Relaxed structures: RbK2Ag3Sb2

One point defect at a time was put into RbK2Ag3Sb2: K vacancy; Rb vacancy. The perfect cell has 32 atoms. Its lattice was held, and the atoms relaxed.

RbK2Ag3Sb2 (R-3m), relaxed in PBEsol (VASP):
{"group": "R-3m", "cell": {"a": 6.127, "c": 22.551}, "sites": [["Ag", "9d", 0, 0.5, 0.5], ["K", "6c", 0, 0, 0.4137], ["Rb", "3a", 0, 0, 0], ["Sb", "6c", 0, 0, 0.2566]]}

A neutral K vacancy in RbK2Ag3Sb2 (R-3m), 32-atom cell, relaxed in r2SCAN (VASP):
{"group": "R3m", "cell": {"a": 12.411, "c": 22.896}, "sites": [["Ag", "9b", 0.0839, 0.1677, 0.6678], ["Ag", "9b", 0.1691, 0.0846, 0.3331], ["Ag", "18c", 0.0006, 0.255, 0.0002], ["K", "3a", 0, 0, 0.9226], ["K", "9b", 0.1667, 0.3334, 0.2468], ["K", "9b", 0.1672, 0.3344, 0.4219], ["Rb", "3a", 0, 0, 0.4996], ["Rb", "9b", 0.1775, 0.355, 0.826], ["Sb", "3a", 0, 0, 0.2458], ["Sb", "3a", 0, 0, 0.7564], ["Sb", "9b", 0.0002, 0.5001, 0.2447], ["Sb", "9b", 0.0007, 0.5004, 0.7559]]}

A neutral K vacancy in RbK2Ag3Sb2 (R-3m), 32-atom cell, relaxed in PBEsol (VASP):
{"group": "R3m", "cell": {"a": 12.254, "c": 22.551}, "sites": [["Ag", "9b", 0.0837, 0.1675, 0.6678], ["Ag", "9b", 0.1679, 0.084, 0.3334], ["Ag", "18c", 0.0004, 0.2541, 0.0001], ["K", "3a", 0, 0, 0.9232], ["K", "9b", 0.0001, 0.5001, 0.9142], ["K", "9b", 0.167, 0.334, 0.421], ["Rb", "3a", 0, 0, 0.4994], ["Rb", "9b", 0.1772, 0.3544, 0.8261], ["Sb", "3a", 0, 0, 0.2444], ["Sb", "3a", 0, 0, 0.7575], ["Sb", "9b", 0.0004, 0.5002, 0.2438], ["Sb", "9b", 0.0011, 0.5006, 0.7566]]}

A neutral Rb vacancy in RbK2Ag3Sb2 (R-3m), 32-atom cell, relaxed in r2SCAN (VASP):
{"group": "R-3m", "cell": {"a": 12.411, "c": 22.896}, "sites": [["Ag", "18g", 0, 0.2507, 0.5], ["Ag", "18h", 0.0873, 0.1745, 0.1692], ["K", "6c", 0, 0, 0.4132], ["K", "18h", 0.0186, 0.5093, 0.5904], ["Rb", "9e", 0, 0.5, 0], ["Sb", "6c", 0, 0, 0.2538], ["Sb", "18h", 0.0051, 0.5026, 0.2557]]}

A neutral Rb vacancy in RbK2Ag3Sb2 (R-3m), 32-atom cell, relaxed in PBEsol (VASP):
{"group": "R-3m", "cell": {"a": 12.254, "c": 22.551}, "sites": [["Ag", "18g", 0, 0.25, 0.5], ["Ag", "18h", 0.0862, 0.1725, 0.1689], ["K", "6c", 0, 0, 0.414], ["K", "18h", 0.0175, 0.5087, 0.5896], ["Rb", "9e", 0, 0.5, 0], ["Sb", "6c", 0, 0, 0.2556], ["Sb", "18h", 0.004, 0.502, 0.2564]]}
